Relaxed structures: GaAl3N4

A uniaxial stress strained GaAl3N4 along [0001]. Positive strain is tensile. The atoms and the rest of the lattice relaxed, so that the only stress is the imposed one.

GaAl3N4 (P3m1), relaxed in LAK (VASP):
{"group": "P3m1", "cell": {"a": 3.139, "c": 10.125}, "sites": [["Al", "1a", 0, 0, 0.2503], ["Al", "1c", "2/3", "1/3", 0.0041], ["Al", "1c", "2/3", "1/3", 0.4958], ["Ga", "1a", 0, 0, 0.7497], ["N", "1a", 0, 0, 0.4381], ["N", "1a", 0, 0, 0.9465], ["N", "1c", "2/3", "1/3", 0.1921], ["N", "1c", "2/3", "1/3", 0.6832]]}

GaAl3N4 (P3m1), relaxed in WC (SIESTA):
{"group": "P3m1", "cell": {"a": 3.139, "c": 10.125}, "sites": [["Al", "1a", 0, 0, 0.2499], ["Al", "1c", "2/3", "1/3", 0.0031], ["Al", "1c", "2/3", "1/3", 0.4962], ["Ga", "1a", 0, 0, 0.7508], ["N", "1a", 0, 0, 0.4381], ["N", "1a", 0, 0, 0.9459], ["N", "1c", "2/3", "1/3", 0.1915], ["N", "1c", "2/3", "1/3", 0.6845]]}

GaAl3N4 (P3m1), -1.6% uniaxial strain along [0001], relaxed in PBEsol (VASP):
{"group": "P3m1", "cell": {"a": 3.141, "c": 9.92}, "sites": [["Al", "1a", 0, 0, 0.2488], ["Al", "1c", "2/3", "1/3", 0.0021], ["Al", "1c", "2/3", "1/3", 0.4952], ["Ga", "1a", 0, 0, 0.7497], ["N", "1a", 0, 0, 0.4392], ["N", "1a", 0, 0, 0.9466], ["N", "1c", "2/3", "1/3", 0.1925], ["N", "1c", "2/3", "1/3", 0.6859]]}

GaAl3N4 (P3m1), -1.6% uniaxial strain along [0001], relaxed in LAK (VASP):
{"group": "P3m1", "cell": {"a": 3.148, "c": 9.963}, "sites": [["Al", "1a", 0, 0, 0.2493], ["Al", "1c", "2/3", "1/3", 0.0034], ["Al", "1c", "2/3", "1/3", 0.4948], ["Ga", "1a", 0, 0, 0.7494], ["N", "1a", 0, 0, 0.4386], ["N", "1a", 0, 0, 0.9475], ["N", "1c", "2/3", "1/3", 0.1928], ["N", "1c", "2/3", "1/3", 0.6842]]}

GaAl3N4 (P3m1), -1.6% uniaxial strain along [0001], relaxed in WC (SIESTA):
{"group": "P3m1", "cell": {"a": 3.15, "c": 9.963}, "sites": [["Al", "1a", 0, 0, 0.2489], ["Al", "1c", "2/3", "1/3", 0.0023], ["Al", "1c", "2/3", "1/3", 0.4951], ["Ga", "1a", 0, 0, 0.7498], ["N", "1a", 0, 0, 0.439], ["N", "1a", 0, 0, 0.947], ["N", "1c", "2/3", "1/3", 0.1926], ["N", "1c", "2/3", "1/3", 0.6854]]}

GaAl3N4 (P3m1), -0.8% uniaxial strain along [0001], relaxed in PBEsol (VASP):
{"group": "P3m1", "cell": {"a": 3.135, "c": 10.001}, "sites": [["Al", "1a", 0, 0, 0.2494], ["Al", "1c", "2/3", "1/3", 0.0025], ["Al", "1c", "2/3", "1/3", 0.4958], ["Ga", "1a", 0, 0, 0.7502], ["N", "1a", 0, 0, 0.4387], ["N", "1a", 0, 0, 0.946], ["N", "1c", "2/3", "1/3", 0.192], ["N", "1c", "2/3", "1/3", 0.6854]]}

GaAl3N4 (P3m1), -0.8% uniaxial strain along [0001], relaxed in LAK (VASP):
{"group": "P3m1", "cell": {"a": 3.143, "c": 10.044}, "sites": [["Al", "1a", 0, 0, 0.2498], ["Al", "1c", "2/3", "1/3", 0.0038], ["Al", "1c", "2/3", "1/3", 0.4954], ["Ga", "1a", 0, 0, 0.7495], ["N", "1a", 0, 0, 0.4384], ["N", "1a", 0, 0, 0.947], ["N", "1c", "2/3", "1/3", 0.1924], ["N", "1c", "2/3", "1/3", 0.6837]]}

GaAl3N4 (P3m1), -0.8% uniaxial strain along [0001], relaxed in WC (SIESTA):
{"group": "P3m1", "cell": {"a": 3.144, "c": 10.044}, "sites": [["Al", "1a", 0, 0, 0.2494], ["Al", "1c", "2/3", "1/3", 0.0028], ["Al", "1c", "2/3", "1/3", 0.4957], ["Ga", "1a", 0, 0, 0.7503], ["N", "1a", 0, 0, 0.4385], ["N", "1a", 0, 0, 0.9464], ["N", "1c", "2/3", "1/3", 0.192], ["N", "1c", "2/3", "1/3", 0.6849]]}

GaAl3N4 (P3m1), +0.8% uniaxial strain along [0001], relaxed in PBEsol (VASP):
{"group": "P3m1", "cell": {"a": 3.125, "c": 10.162}, "sites": [["Al", "1a", 0, 0, 0.2502], ["Al", "1c", "2/3", "1/3", 0.0033], ["Al", "1c", "2/3", "1/3", 0.4969], ["Ga", "1a", 0, 0, 0.7511], ["N", "1a", 0, 0, 0.4379], ["N", "1a", 0, 0, 0.945], ["N", "1c", "2/3", "1/3", 0.191], ["N", "1c", "2/3", "1/3", 0.6846]]}

GaAl3N4 (P3m1), +0.8% uniaxial strain along [0001], relaxed in LAK (VASP):
{"group": "P3m1", "cell": {"a": 3.134, "c": 10.206}, "sites": [["Al", "1a", 0, 0, 0.2504], ["Al", "1c", "2/3", "1/3", 0.0045], ["Al", "1c", "2/3", "1/3", 0.4962], ["Ga", "1a", 0, 0, 0.7507], ["N", "1a", 0, 0, 0.4374], ["N", "1a", 0, 0, 0.9464], ["N", "1c", "2/3", "1/3", 0.1915], ["N", "1c", "2/3", "1/3", 0.683]]}

GaAl3N4 (P3m1), +0.8% uniaxial strain along [0001], relaxed in WC (SIESTA):
{"group": "P3m1", "cell": {"a": 3.134, "c": 10.206}, "sites": [["Al", "1a", 0, 0, 0.2503], ["Al", "1c", "2/3", "1/3", 0.0035], ["Al", "1c", "2/3", "1/3", 0.4967], ["Ga", "1a", 0, 0, 0.7512], ["N", "1a", 0, 0, 0.4377], ["N", "1a", 0, 0, 0.9454], ["N", "1c", "2/3", "1/3", 0.1911], ["N", "1c", "2/3", "1/3", 0.6841]]}

GaAl3N4 (P3m1), +1.6% uniaxial strain along [0001], relaxed in PBEsol (VASP):
{"group": "P3m1", "cell": {"a": 3.12, "c": 10.243}, "sites": [["Al", "1a", 0, 0, 0.2506], ["Al", "1c", "2/3", "1/3", 0.0036], ["Al", "1c", "2/3", "1/3", 0.4973], ["Ga", "1a", 0, 0, 0.7515], ["N", "1a", 0, 0, 0.4376], ["N", "1a", 0, 0, 0.9446], ["N", "1c", "2/3", "1/3", 0.1906], ["N", "1c", "2/3", "1/3", 0.6842]]}

GaAl3N4 (P3m1), +1.6% uniaxial strain along [0001], relaxed in LAK (VASP):
{"group": "P3m1", "cell": {"a": 3.13, "c": 10.287}, "sites": [["Al", "1a", 0, 0, 0.2507], ["Al", "1c", "2/3", "1/3", 0.0048], ["Al", "1c", "2/3", "1/3", 0.4965], ["Ga", "1a", 0, 0, 0.7511], ["N", "1a", 0, 0, 0.437], ["N", "1a", 0, 0, 0.9461], ["N", "1c", "2/3", "1/3", 0.1912], ["N", "1c", "2/3", "1/3", 0.6826]]}

GaAl3N4 (P3m1), +1.6% uniaxial strain along [0001], relaxed in WC (SIESTA):
{"group": "P3m1", "cell": {"a": 3.13, "c": 10.287}, "sites": [["Al", "1a", 0, 0, 0.2507], ["Al", "1c", "2/3", "1/3", 0.0038], ["Al", "1c", "2/3", "1/3", 0.4971], ["Ga", "1a", 0, 0, 0.7516], ["N", "1a", 0, 0, 0.4374], ["N", "1a", 0, 0, 0.945], ["N", "1c", "2/3", "1/3", 0.1907], ["N", "1c", "2/3", "1/3", 0.6837]]}

GaAl3N4 (P3m1), +1.6% uniaxial strain along [0001], other dimensions held, relaxed in PBEsol (VASP):
{"group": "P3m1", "cell": {"a": 3.13, "c": 10.243}, "sites": [["Al", "1a", 0, 0, 0.2505], ["Al", "1c", "2/3", "1/3", 0.0035], ["Al", "1c", "2/3", "1/3", 0.4972], ["Ga", "1a", 0, 0, 0.7513], ["N", "1a", 0, 0, 0.4377], ["N", "1a", 0, 0, 0.9448], ["N", "1c", "2/3", "1/3", 0.1908], ["N", "1c", "2/3", "1/3", 0.6843]]}

GaAl3N4 (P3m1), +1.6% uniaxial strain along [0001], other dimensions held, relaxed in LAK (VASP):
{"group": "P3m1", "cell": {"a": 3.139, "c": 10.287}, "sites": [["Al", "1a", 0, 0, 0.2506], ["Al", "1c", "2/3", "1/3", 0.0047], ["Al", "1c", "2/3", "1/3", 0.4964], ["Ga", "1a", 0, 0, 0.7509], ["N", "1a", 0, 0, 0.4372], ["N", "1a", 0, 0, 0.9462], ["N", "1c", "2/3", "1/3", 0.1913], ["N", "1c", "2/3", "1/3", 0.6828]]}

GaAl3N4 (P3m1), +1.6% uniaxial strain along [0001], other dimensions held, relaxed in WC (SIESTA):
{"group": "P3m1", "cell": {"a": 3.139, "c": 10.287}, "sites": [["Al", "1a", 0, 0, 0.2506], ["Al", "1c", "2/3", "1/3", 0.0037], ["Al", "1c", "2/3", "1/3", 0.497], ["Ga", "1a", 0, 0, 0.7514], ["N", "1a", 0, 0, 0.4375], ["N", "1a", 0, 0, 0.9451], ["N", "1c", "2/3", "1/3", 0.1908], ["N", "1c", "2/3", "1/3", 0.6838]]}
